Relaxed structures: SnSi4Ge5

In SnSi4Ge5, a fraction x of the Ge atoms was replaced by C. Every composition used one cell of 10 atoms with 5 of these sites, and the atoms and the lattice relaxed.

SnSi4Ge5 (Imm2), relaxed in PBE (GPAW):
{"group": "Imm2", "cell": {"a": 4.043, "b": 20.239, "c": 5.725}, "sites": [["Ge", "2b", 0, 0.5, 0.788], ["Ge", "4d", 0, 0.1086, 0.7401], ["Ge", "4d", 0, 0.3003, 0.7418], ["Si", "4d", 0, 0.2037, 0.9981], ["Si", "4d", 0, 0.3963, 0.0006], ["Sn", "2a", 0, 0, 0.0006]]}
